Relaxed structures from a DFT study of Mo on Li's site in LiNbO3 (R3c)

They can include metastable forms and reference structures, such as a clean host or a free molecule. Learned potentials proposed many of the starting structures, and made any amorphous part.

A periodic cell (Li15MoNb16O48, charge +3, net moment 2 μB), relaxed in DD-RSH-CAM:
80
Lattice="-5.1376 -8.8986 0 -10.2753 0 0 -5.1376 -2.9662 -9.2559" pbc="T T T"
Mo -10.326 -11.817 -9.148
Nb -17.83 -10.359 -8.601
Nb -12.955 -10.288 -8.553
Nb -15.438 -6.05 -8.565
Nb -10.279 -5.928 -8.52
O -9.373 -10.711 -7.789
O -14.828 -4.353 -7.774
O -12.235 -8.863 -7.659
O -9.253 -7.213 -7.658
O -11.902 -6.182 -7.66
O -6.759 -6.176 -7.667
O -9.679 -4.398 -7.66
O -11.837 -2.78 -7.663
O -6.688 -2.772 -7.737
O -14.488 -10.59 -7.637
O -17.38 -8.887 -7.642
O -14.415 -7.219 -7.629
Li -10.266 -8.885 -7.002
Li -12.841 -4.462 -7.018
Li -7.731 -4.462 -7.005
Li -15.424 -8.892 -6.848
Nb -12.835 -7.398 -6.196
Nb -7.727 -7.414 -6.202
Nb -10.265 -2.975 -6.2
Nb -5.141 -2.976 -6.13
O -13.855 -8.694 -5.352
O -8.737 -8.716 -5.355
O -16.374 -7.66 -5.352
O -16.017 -10.355 -5.35
O -10.904 -10.356 -5.334
O -11.214 -7.642 -5.313
O -13.453 -5.882 -5.343
O -8.32 -5.893 -5.322
O -11.29 -4.27 -5.317
O -6.131 -4.289 -5.321
O -13.784 -3.174 -5.329
O -8.65 -3.21 -5.343
Li -12.881 -10.379 -4.664
Li -17.955 -10.334 -4.695
Li -15.386 -5.983 -4.701
Li -10.259 -5.932 -4.704
Nb -15.406 -8.893 -3.912
Nb -10.299 -8.863 -3.917
Nb -7.702 -4.483 -3.907
Nb -12.775 -4.431 -3.924
O -11.883 -9.129 -3.022
O -6.756 -9.137 -3.041
O -14.804 -7.369 -3.045
O -9.663 -7.372 -3.008
O -11.834 -5.741 -3.004
O -6.717 -5.743 -2.987
O -9.339 -4.694 -3.013
O -4.185 -4.671 -3.029
O -12.213 -2.943 -2.998
O -7.102 -2.937 -3.029
O -9.258 -1.29 -3.044
O -4.121 -1.281 -3.011
Li -12.863 -7.443 -2.4
Li -7.684 -7.436 -2.401
Li -10.248 -2.938 -2.392
Li -5.15 -2.932 -2.339
Nb -10.262 -5.912 -1.657
Nb -5.033 -5.82 -1.685
Nb -2.664 -1.453 -1.659
Nb -7.698 -1.554 -1.639
O -13.548 -8.879 -0.748
O -8.309 -8.842 -0.733
O -6.035 -7.315 -0.7
O -11.283 -7.233 -0.723
O -13.78 -6.152 -0.722
O -8.647 -6.157 -0.712
O -10.888 -4.396 -0.72
O -5.734 -4.421 -0.716
O -8.723 -2.787 -0.73
O -3.568 -2.749 -0.715
O -6.101 -1.724 -0.717
O -11.175 -1.568 -0.682
Li -7.646 -4.41 -0.032
Li -2.618 -4.417 -0.007
Li -5.125 -0.073 -0.037

A periodic cell (Li15MoNb16O48, charge +2, net moment 3 μB), relaxed in DD-RSH-CAM:
80
Lattice="-5.1376 -8.8986 0 -10.2753 0 0 -5.1376 -2.9662 -9.2559" pbc="T T T"
Mo -5.133 -2.956 -9.123
Nb -17.87 -10.336 -8.565
Nb -12.913 -10.298 -8.565
Nb -15.431 -6.027 -8.564
Nb -10.268 -5.922 -8.527
O -14.467 -10.6 -7.654
O -9.34 -10.606 -7.724
O -12.229 -8.863 -7.653
O -9.245 -7.205 -7.659
O -11.895 -6.18 -7.664
O -6.752 -6.154 -7.662
O -14.785 -4.387 -7.723
O -9.674 -4.398 -7.656
O -11.834 -2.759 -7.657
O -6.68 -2.781 -7.721
O -17.348 -8.853 -7.645
O -14.408 -7.226 -7.647
Li -10.257 -8.873 -6.986
Li -12.821 -4.455 -6.993
Li -7.725 -4.446 -6.993
Li -15.401 -8.892 -6.879
Nb -12.832 -7.395 -6.205
Nb -7.712 -7.401 -6.206
Nb -10.267 -2.965 -6.206
Nb -5.134 -2.957 -6.145
O -16.014 -10.341 -5.352
O -13.854 -8.688 -5.353
O -8.724 -8.697 -5.352
O -10.903 -10.341 -5.331
O -16.367 -7.638 -5.341
O -11.214 -7.635 -5.323
O -13.453 -5.879 -5.35
O -8.316 -5.877 -5.333
O -11.289 -4.255 -5.333
O -6.126 -4.263 -5.324
O -13.784 -3.164 -5.322
O -8.647 -3.192 -5.343
Li -12.87 -10.367 -4.665
Li -17.956 -10.338 -4.675
Li -15.386 -5.95 -4.672
Li -10.266 -5.918 -4.696
Nb -15.404 -8.887 -3.907
Nb -10.286 -8.863 -3.909
Nb -7.712 -4.466 -3.91
Nb -12.805 -4.435 -3.91
O -11.882 -9.116 -3.021
O -6.759 -9.133 -3.045
O -14.8 -7.367 -3.036
O -9.652 -7.364 -3.012
O -11.828 -5.74 -3.012
O -6.711 -5.725 -3.011
O -9.334 -4.675 -3.017
O -4.183 -4.678 -3.037
O -12.223 -2.94 -3.013
O -7.09 -2.925 -3.033
O -9.255 -1.283 -3.04
O -4.127 -1.278 -3.033
Li -12.858 -7.422 -2.377
Li -7.668 -7.427 -2.378
Li -5.131 -2.954 -2.352
Li -10.267 -2.929 -2.371
Nb -10.27 -5.92 -1.641
Nb -5.082 -5.864 -1.636
Nb -7.681 -1.541 -1.636
Nb -2.637 -1.457 -1.634
O -13.484 -8.872 -0.737
O -8.326 -8.84 -0.737
O -11.279 -7.218 -0.716
O -6.112 -7.233 -0.737
O -13.776 -6.149 -0.724
O -8.652 -6.143 -0.705
O -10.889 -4.404 -0.716
O -5.739 -4.405 -0.719
O -8.722 -2.778 -0.735
O -3.584 -2.757 -0.722
O -11.223 -1.665 -0.731
O -6.09 -1.712 -0.712
Li -7.664 -4.409 -0.026
Li -2.602 -4.416 -0.022
Li -5.124 -0.028 -0.022

A periodic cell (Li15MoNb16O48, charge +1, net moment 2 μB), relaxed in DD-RSH-CAM:
80
Lattice="-5.1376 -8.8986 0 -10.2753 0 0 -5.1376 -2.9662 -9.2559" pbc="T T T"
Mo -5.132 -2.956 -8.941
Nb -17.848 -10.316 -8.578
Nb -12.942 -10.291 -8.581
Nb -15.42 -6.051 -8.578
Nb -10.268 -5.921 -8.532
O -14.506 -10.574 -7.671
O -9.288 -10.499 -7.682
O -12.24 -8.862 -7.665
O -17.306 -8.832 -7.659
O -14.409 -7.27 -7.664
O -9.242 -7.204 -7.663
O -11.894 -6.182 -7.664
O -6.747 -6.161 -7.673
O -14.723 -4.483 -7.677
O -9.676 -4.396 -7.656
O -11.83 -2.753 -7.667
O -6.797 -2.792 -7.686
Li -15.399 -8.895 -6.882
Li -10.264 -8.855 -6.942
Li -12.803 -4.454 -6.94
Li -7.734 -4.466 -6.941
Nb -5.134 -2.954 -6.276
Nb -12.837 -7.402 -6.207
Nb -7.702 -7.403 -6.206
Nb -10.272 -2.957 -6.207
O -8.702 -8.695 -5.35
O -8.322 -5.883 -5.353
O -11.285 -4.254 -5.351
O -16.025 -10.333 -5.343
O -10.886 -10.302 -5.345
O -13.855 -8.701 -5.343
O -16.356 -7.63 -5.33
O -11.217 -7.63 -5.342
O -13.461 -5.9 -5.348
O -6.178 -4.265 -5.334
O -13.763 -3.207 -5.332
O -8.662 -3.175 -5.338
Li -17.983 -10.36 -4.677
Li -12.839 -10.375 -4.67
Li -15.395 -5.911 -4.671
Li -10.268 -5.914 -4.673
Nb -15.405 -8.887 -3.903
Nb -10.304 -8.928 -3.939
Nb -7.641 -4.451 -3.938
Nb -12.853 -4.383 -3.94
O -9.316 -4.692 -3.054
O -11.899 -9.124 -3.012
O -6.756 -9.126 -3.032
O -14.793 -7.375 -3.021
O -9.678 -7.379 -3.046
O -11.827 -5.712 -3.048
O -6.7 -5.742 -3.003
O -4.189 -4.683 -3.028
O -12.22 -2.924 -3.004
O -7.089 -2.924 -3.022
O -9.261 -1.283 -3.028
O -4.122 -1.283 -3.029
Li -12.837 -7.38 -2.388
Li -7.702 -7.428 -2.388
Li -10.24 -2.966 -2.389
Li -5.129 -2.958 -2.357
Nb -10.267 -5.916 -1.721
Nb -5.092 -5.893 -1.618
Nb -7.7 -1.517 -1.617
Nb -2.607 -1.449 -1.617
O -11.293 -7.206 -0.754
O -13.515 -8.891 -0.677
O -8.341 -8.835 -0.75
O -6.082 -7.253 -0.682
O -8.653 -6.159 -0.743
O -13.765 -6.143 -0.734
O -10.877 -4.4 -0.749
O -5.733 -4.413 -0.716
O -8.723 -2.792 -0.75
O -3.578 -2.748 -0.718
O -6.101 -1.713 -0.709
O -11.221 -1.627 -0.68
Li -7.669 -4.423 -0.029
Li -2.586 -4.416 -0.026
Li -5.132 -0.01 -0.023

A periodic cell (Li15MoNb16O48, net moment 1 μB), relaxed in DD-RSH-CAM:
80
Lattice="-5.1376 -8.8986 0 -10.2753 0 0 -5.1376 -2.9662 -9.2559" pbc="T T T"
Li -17.967 -7.452 -9.247
Mo -10.276 -11.754 -8.986
Nb -18.038 -10.449 -8.631
Nb -12.735 -10.346 -8.631
Nb -15.413 -5.994 -8.564
Nb -10.283 -5.923 -8.537
O -12.192 -8.875 -7.653
O -14.408 -7.23 -7.654
O -11.913 -6.184 -7.68
O -6.73 -6.127 -7.66
O -14.727 -4.381 -7.718
O -9.69 -4.42 -7.658
O -11.905 -2.774 -7.664
O -14.493 -10.679 -7.644
O -17.429 -8.787 -7.632
O -9.287 -7.189 -7.638
O -6.676 -2.906 -7.566
O -9.477 -10.512 -7.548
Li -15.432 -8.938 -7.023
Li -12.807 -4.449 -6.956
Li -10.277 -8.831 -6.91
Li -7.743 -4.494 -6.947
Nb -7.671 -7.5 -6.267
Nb -10.223 -2.862 -6.302
Nb -12.836 -7.421 -6.221
Nb -5.176 -2.932 -6.112
O -16.041 -10.317 -5.356
O -13.84 -8.713 -5.359
O -13.445 -5.906 -5.362
O -8.292 -5.871 -5.363
O -11.317 -4.243 -5.361
O -8.728 -8.69 -5.31
O -16.347 -7.634 -5.335
O -11.207 -7.649 -5.336
O -6.104 -4.288 -5.261
O -13.791 -3.161 -5.302
O -8.676 -3.199 -5.337
O -10.944 -10.355 -5.221
Li -17.97 -10.35 -4.669
Li -15.364 -5.943 -4.685
Li -10.244 -5.905 -4.733
Li -7.748 -1.505 -4.643
Nb -7.737 -4.518 -3.961
Nb -12.725 -4.41 -3.978
Nb -15.408 -8.884 -3.92
Nb -10.28 -8.864 -3.883
O -14.775 -7.365 -3.073
O -4.167 -4.678 -3.065
O -7.121 -2.923 -3.05
O -9.266 -1.297 -3.071
O -11.887 -9.087 -2.998
O -6.753 -9.122 -3.043
O -9.648 -7.358 -2.993
O -11.83 -5.729 -3.03
O -6.715 -5.737 -3.007
O -9.339 -4.675 -3.034
O -12.199 -2.922 -3.003
O -4.12 -1.271 -3.004
Li -12.849 -7.404 -2.371
Li -7.665 -7.414 -2.365
Li -10.234 -2.978 -2.382
Li -5.134 -2.944 -2.401
Nb -5.052 -5.813 -1.711
Nb -7.689 -1.564 -1.67
Nb -10.265 -5.933 -1.593
Nb -2.59 -1.468 -1.617
O -13.553 -8.888 -0.812
O -6.064 -7.22 -0.81
O -13.767 -6.132 -0.751
O -8.306 -8.84 -0.743
O -11.266 -7.188 -0.694
O -8.672 -6.12 -0.687
O -10.891 -4.354 -0.72
O -5.733 -4.385 -0.75
O -8.721 -2.793 -0.745
O -3.552 -2.756 -0.711
O -6.098 -1.7 -0.73
O -11.195 -1.588 -0.686
Li -10.256 -8.851 0
Li -7.673 -4.445 -0.029

A periodic cell (Li15MoNb16O48, charge -1), relaxed in DD-RSH-CAM:
80
Lattice="-5.1376 -8.8986 0 -10.2753 0 0 -5.1376 -2.9662 -9.2559" pbc="T T T"
Mo -5.124 -2.962 -8.866
Nb -18.159 -10.511 -8.629
Nb -12.61 -10.471 -8.637
Nb -10.266 -5.928 -8.557
Nb -15.422 -5.705 -8.623
O -14.443 -10.703 -7.652
O -12.191 -8.954 -7.675
O -17.433 -8.822 -7.655
O -14.329 -7.17 -7.663
O -9.252 -7.185 -7.668
O -11.865 -6.191 -7.675
O -6.69 -6.087 -7.678
O -9.69 -4.426 -7.667
O -11.918 -2.752 -7.667
O -9.482 -10.43 -7.51
O -14.554 -4.358 -7.507
O -6.751 -3.004 -7.512
Li -15.396 -8.892 -7.2
Li -10.314 -8.781 -6.914
Li -12.705 -4.467 -6.919
Li -7.778 -4.545 -6.918
Nb -7.637 -7.517 -6.312
Nb -12.954 -7.411 -6.305
Nb -10.208 -2.847 -6.317
Nb -5.127 -2.965 -6.124
O -16.047 -10.329 -5.362
O -13.853 -8.737 -5.371
O -11.217 -7.676 -5.375
O -16.329 -7.629 -5.356
O -8.277 -5.872 -5.377
O -11.311 -4.248 -5.373
O -8.705 -8.666 -5.331
O -13.425 -5.92 -5.331
O -8.685 -3.211 -5.325
O -10.936 -10.365 -5.233
O -6.086 -4.286 -5.221
O -13.776 -3.131 -5.222
Li -10.262 -5.933 -4.753
Li -7.713 -10.324 -4.678
Li -15.352 -5.934 -4.672
Li -7.729 -1.519 -4.681
Nb -10.34 -8.818 -3.97
Nb -7.734 -4.552 -3.972
Nb -12.71 -4.417 -3.972
Nb -15.402 -8.892 -3.933
O -6.764 -9.11 -3.081
O -14.763 -7.384 -3.076
O -9.273 -1.31 -3.076
O -11.908 -9.099 -3.007
O -9.675 -7.369 -3.027
O -6.71 -5.769 -2.998
O -11.814 -5.726 -3.018
O -9.315 -4.699 -3.021
O -4.157 -4.706 -3.048
O -12.18 -2.935 -2.994
O -7.113 -2.939 -3.045
O -4.116 -1.253 -3.044
Li -5.126 -2.961 -2.483
Li -12.824 -7.395 -2.361
Li -7.725 -7.419 -2.381
Li -10.24 -2.996 -2.364
Nb -5.058 -5.842 -1.702
Nb -7.669 -1.578 -1.7
Nb -2.658 -1.458 -1.691
Nb -10.267 -5.933 -1.537
O -13.547 -8.92 -0.78
O -8.333 -8.846 -0.755
O -6.017 -7.289 -0.785
O -8.722 -2.796 -0.763
O -3.566 -2.767 -0.752
O -11.223 -1.573 -0.769
O -11.306 -7.21 -0.692
O -8.642 -6.2 -0.69
O -13.762 -6.15 -0.748
O -10.853 -4.39 -0.7
O -5.745 -4.425 -0.744
O -6.095 -1.708 -0.741
Li -10.266 -8.817 -0.009
Li -12.764 -4.488 -0.011
Li -7.766 -4.483 -0.002

A periodic cell (Li15MoNb16O48, charge +1), relaxed in DD-RSH-CAM:
80
Lattice="-5.1376 -8.8986 0 -10.2753 0 0 -5.1376 -2.9662 -9.2559" pbc="T T T"
Li -17.973 -7.451 -9.25
Mo -10.323 -11.651 -8.967
Nb -18.094 -10.461 -8.635
Nb -12.688 -10.39 -8.613
Nb -15.411 -5.974 -8.561
Nb -10.287 -5.924 -8.544
O -14.44 -10.678 -7.659
O -12.179 -8.893 -7.669
O -17.477 -8.846 -7.671
O -11.909 -6.186 -7.683
O -6.73 -6.147 -7.661
O -9.695 -4.414 -7.67
O -14.749 -4.323 -7.743
O -11.928 -2.76 -7.686
O -14.401 -7.199 -7.648
O -9.287 -7.19 -7.649
O -9.482 -10.529 -7.543
O -6.71 -2.883 -7.512
Li -15.434 -8.941 -7.037
Li -12.813 -4.449 -6.975
Li -10.285 -8.816 -6.889
Li -7.754 -4.526 -6.949
Nb -7.692 -7.496 -6.27
Nb -10.202 -2.873 -6.313
Nb -12.831 -7.417 -6.221
Nb -5.188 -2.975 -6.061
O -16.024 -10.328 -5.383
O -13.838 -8.711 -5.371
O -16.355 -7.663 -5.373
O -13.429 -5.901 -5.356
O -8.292 -5.897 -5.354
O -11.299 -4.239 -5.361
O -8.74 -8.699 -5.321
O -11.205 -7.657 -5.334
O -13.787 -3.167 -5.305
O -8.67 -3.22 -5.337
O -10.936 -10.381 -5.2
O -6.102 -4.334 -5.243
Li -17.959 -10.345 -4.678
Li -15.36 -5.99 -4.716
Li -10.239 -5.922 -4.732
Li -7.752 -1.502 -4.642
Nb -12.684 -4.408 -3.983
Nb -15.404 -8.885 -3.932
Nb -10.277 -8.86 -3.873
Nb -7.747 -4.522 -3.933
O -6.747 -9.128 -3.057
O -14.788 -7.351 -3.101
O -4.166 -4.652 -3.064
O -9.262 -1.296 -3.077
O -11.887 -9.095 -3.004
O -9.662 -7.358 -2.974
O -6.726 -5.754 -2.983
O -11.831 -5.723 -3.019
O -9.342 -4.693 -3.021
O -12.179 -2.919 -2.995
O -7.128 -2.934 -3.041
O -4.106 -1.258 -2.985
Li -12.864 -7.415 -2.391
Li -7.674 -7.434 -2.38
Li -10.211 -2.981 -2.391
Li -5.135 -2.902 -2.382
Nb -5.033 -5.76 -1.765
Nb -7.695 -1.551 -1.668
Nb -10.263 -5.937 -1.56
Nb -2.577 -1.465 -1.616
O -13.543 -8.845 -0.825
O -6.04 -7.262 -0.801
O -13.795 -6.132 -0.76
O -5.738 -4.381 -0.757
O -8.284 -8.832 -0.744
O -11.301 -7.176 -0.67
O -8.671 -6.146 -0.665
O -10.876 -4.336 -0.716
O -8.726 -2.775 -0.746
O -3.536 -2.75 -0.712
O -6.101 -1.699 -0.736
O -11.182 -1.493 -0.613
Li -10.251 -8.853 -0.018
Li -7.675 -4.448 -0.033

A periodic cell (Li15MoNb16O48, charge +4, atomic moments summing to 0.9 μB), relaxed in r2SCAN:
80
Lattice="-5.1376 -8.8986 0 -10.2753 0 0 -5.1376 -2.9662 -9.2559" pbc="T T T"
Li -12.799 -7.373 -9.244
Mo -15.354 -3.01 -9.171
Li -10.283 -3.025 -9.244
Nb -12.938 -10.266 -8.58
Nb -15.459 -6.1 -8.573
Nb -17.83 -10.293 -8.538
Nb -10.274 -5.927 -8.52
O -9.385 -10.614 -7.76
O -14.787 -4.354 -7.769
O -6.591 -2.813 -7.794
O -12.152 -8.834 -7.667
O -9.261 -7.292 -7.673
O -11.965 -6.129 -7.677
O -6.825 -6.092 -7.666
O -9.605 -4.374 -7.664
O -11.856 -2.833 -7.667
O -14.51 -10.546 -7.639
O -17.237 -8.808 -7.627
O -14.434 -7.329 -7.646
Li -10.266 -8.886 -6.998
Li -12.835 -4.459 -6.978
Li -7.711 -4.426 -7.007
Li -15.389 -8.906 -6.802
Nb -12.843 -7.385 -6.213
Nb -7.723 -7.422 -6.209
Nb -10.262 -2.977 -6.208
Nb -5.137 -2.956 -6.12
O -16.076 -10.325 -5.357
O -13.843 -8.75 -5.36
O -8.72 -8.781 -5.362
O -13.524 -5.846 -5.364
O -6.111 -4.352 -5.351
O -8.579 -3.153 -5.354
O -10.999 -10.32 -5.337
O -16.33 -7.592 -5.338
O -11.163 -7.591 -5.326
O -8.421 -5.862 -5.338
O -11.269 -4.336 -5.334
O -13.723 -3.115 -5.336
Li -12.909 -10.371 -4.714
Li -17.951 -10.34 -4.657
Li -15.381 -5.972 -4.654
Li -10.3 -5.931 -4.681
Nb -7.738 -4.547 -3.968
Nb -15.413 -8.895 -3.914
Nb -10.334 -8.851 -3.939
Nb -12.79 -4.421 -3.93
O -6.971 -2.949 -3.05
O -4.173 -1.362 -3.052
O -11.954 -9.053 -2.981
O -6.817 -9.096 -3.047
O -14.736 -7.354 -3.042
O -9.588 -7.356 -3.021
O -11.836 -5.809 -3.028
O -6.731 -5.819 -3.012
O -9.375 -4.623 -3.011
O -4.224 -4.638 -3.028
O -12.151 -2.915 -2.999
O -9.259 -1.357 -3.044
Li -12.866 -7.389 -2.381
Li -7.68 -7.444 -2.356
Li -10.275 -2.942 -2.371
Li -5.098 -3.005 -2.31
Nb -7.624 -1.683 -1.757
Nb -10.277 -5.943 -1.671
Nb -5.074 -5.856 -1.671
Nb -2.728 -1.446 -1.695
O -13.72 -8.875 -0.685
O -8.395 -8.829 -0.719
O -6.041 -7.417 -0.73
O -11.283 -7.304 -0.73
O -13.739 -6.144 -0.715
O -8.582 -6.104 -0.735
O -10.977 -4.383 -0.741
O -5.813 -4.404 -0.726
O -8.729 -2.817 -0.725
O -3.583 -2.829 -0.733
O -6.059 -1.662 -0.71
O -11.161 -1.513 -0.71
Li -2.643 -4.413 -0.023
